Relaxed structures: MgHgSeTe

In MgHgSeTe, one Se atom in 7 was replaced by P or Sb. All runs used one cell of 28 atoms, in which the atoms and the lattice relaxed.

P substituting for Se in MgHgSeTe (R3m), 1 in 7, relaxed in r2SCAN:
{"group": "R3", "cell": {"a": 11.635, "c": 21.911}, "sites": [["Hg", "3a", 0, 0, 0.5429], ["Hg", "9b", 0.0505, 0.809, 0.233], ["Hg", "9b", 0.1473, 0.4233, 0.5654], ["Mg", "3a", 0, 0, 0.0814], ["Mg", "9b", 0.0472, 0.8091, 0.7476], ["Mg", "9b", 0.148, 0.4346, 0.0805], ["P", "3a", 0, 0, 0.4327], ["Se", "9b", 0.0477, 0.8097, 0.1101], ["Se", "9b", 0.1426, 0.4285, 0.4433], ["Te", "3a", 0, 0, 0.9509], ["Te", "9b", 0.043, 0.8182, 0.6177], ["Te", "9b", 0.1418, 0.424, 0.9496]]}

P substituting for Se in MgHgSeTe (R3m), 1 in 7, relaxed in PBEsol:
{"group": "R3", "cell": {"a": 11.589, "c": 21.672}, "sites": [["Hg", "3a", 0, 0, 0.7426], ["Hg", "9b", 0.0566, 0.2429, 0.3867], ["Hg", "9b", 0.1424, 0.7168, 0.719], ["Mg", "3a", 0, 0, 0.204], ["Mg", "9b", 0.0467, 0.2323, 0.8713], ["Mg", "9b", 0.1423, 0.7138, 0.2047], ["P", "3a", 0, 0, 0.8537], ["Se", "9b", 0.0473, 0.2381, 0.5092], ["Se", "9b", 0.143, 0.7144, 0.8421], ["Te", "3a", 0, 0, 0.3353], ["Te", "9b", 0.0509, 0.2426, 0.0029], ["Te", "9b", 0.152, 0.7097, 0.3355]]}

Sb substituting for Se in MgHgSeTe (R3m), 1 in 7, relaxed in r2SCAN:
{"group": "R3", "cell": {"a": 11.755, "c": 21.974}, "sites": [["Hg", "3a", 0, 0, 0.2643], ["Hg", "9b", 0.0509, 0.8104, 0.95], ["Hg", "9b", 0.1499, 0.4252, 0.2784], ["Mg", "3a", 0, 0, 0.7958], ["Mg", "9b", 0.0435, 0.805, 0.4617], ["Mg", "9b", 0.1304, 0.4114, 0.7928], ["Sb", "3a", 0, 0, 0.1432], ["Se", "9b", 0.0432, 0.8106, 0.8261], ["Se", "9b", 0.144, 0.435, 0.1566], ["Te", "3a", 0, 0, 0.6648], ["Te", "9b", 0.0452, 0.8146, 0.3326], ["Te", "9b", 0.1387, 0.4201, 0.6624]]}

Sb substituting for Se in MgHgSeTe (R3m), 1 in 7, relaxed in PBEsol:
{"group": "R3", "cell": {"a": 11.704, "c": 21.733}, "sites": [["Hg", "3a", 0, 0, 0.2639], ["Hg", "9b", 0.0504, 0.8102, 0.9505], ["Hg", "9b", 0.1491, 0.426, 0.2786], ["Mg", "3a", 0, 0, 0.796], ["Mg", "9b", 0.0432, 0.8046, 0.4614], ["Mg", "9b", 0.1299, 0.4108, 0.7937], ["Sb", "3a", 0, 0, 0.1416], ["Se", "9b", 0.0428, 0.8103, 0.8267], ["Se", "9b", 0.1443, 0.4355, 0.1566], ["Te", "3a", 0, 0, 0.6644], ["Te", "9b", 0.0457, 0.8156, 0.3314], ["Te", "9b", 0.1387, 0.4205, 0.6625]]}
